Computed properties of Zr2Si2CGe3 (Cmm2)

This crystal was built from Sn2Si2CGe3 (Cmm2; itself made from SiGe by substitution) by replacing Sn by Zr.

Method
The geometry is from r2SCAN (VASP, 520 eV cutoff) under symmetry constraints. Single-point runs followed with the hybrid HSE06 (VASP). Values from PBEsol (GPAW) and SOGGA (VASP) follow a separate relaxation.

Computing times, on virtual CPUs of a shared Intel Xeon server
Method | k-points | One run
r2SCAN (VASP) | 6×6×6 | not given
PBEsol (GPAW) | 6×6×6 | 2.8 min on 2 CPUs
SOGGA (VASP) | 6×6×6 | not given
HSE06 (VASP) | 6×6×6 | not given
One run is the wall time to compute the 8-atom cell from scratch, at fixed geometry with those k-points, plus any analysis of its bands, orbitals and charges, which differs between methods. HSE06 (VASP) takes its exact exchange from every second k-point along each axis.

An atom moved by 1.2 Å as the cell relaxed, so its bonds may not be those that it was built with. The cell's proportions changed by 61% as it relaxed. A machine-learned potential finds that this structure, once disturbed, distorts and gains at least 205 meV per atom. The formation energy's elemental references include diamond-cubic C. HSE06 tends to make a metal's bands too wide and its moments too large, so a GGA is often nearer to measurement. SOGGA is a GGA for solids, which keeps the gradient expansion to second order. The density of states is a broadened average over interpolated bands, and can be 20% or more from the value at the Fermi level itself.

Structure
Orthorhombic, Cmm2 (No. 35), with a = 5.472 Å, b = 8.459 Å, c = 6.467 Å
C 2a (0, 0, 0.167)
Si 4d (0.273, 0, 0.003)
Ge 4c (1/4, 1/4, 0.794), 2b (0, 1/2, 0.392)
Zr 4e (0, 0.179, 0.424)

Properties
Property | Method and value
Formation energy (eV/atom) | r2SCAN gives 0.122, PBEsol gives 0.084, SOGGA gives 0.071
Volume per atom (Å³) | r2SCAN gives 18.71, PBEsol gives 18.33, SOGGA gives 18.12
Density of states at E_F (states/eV per atom) | r2SCAN gives 0.39, HSE06 gives 0.24, PBEsol gives 0.43, SOGGA gives 0.43

It has no band gap in r2SCAN, and the states at the Fermi level are mainly Zr d. It has none in HSE06 either. The machine-learned potential PET-OMAD-S has no result, as its cell changes shape by over a third as it relaxes.

Stability
In r2SCAN it is unstable against its elements.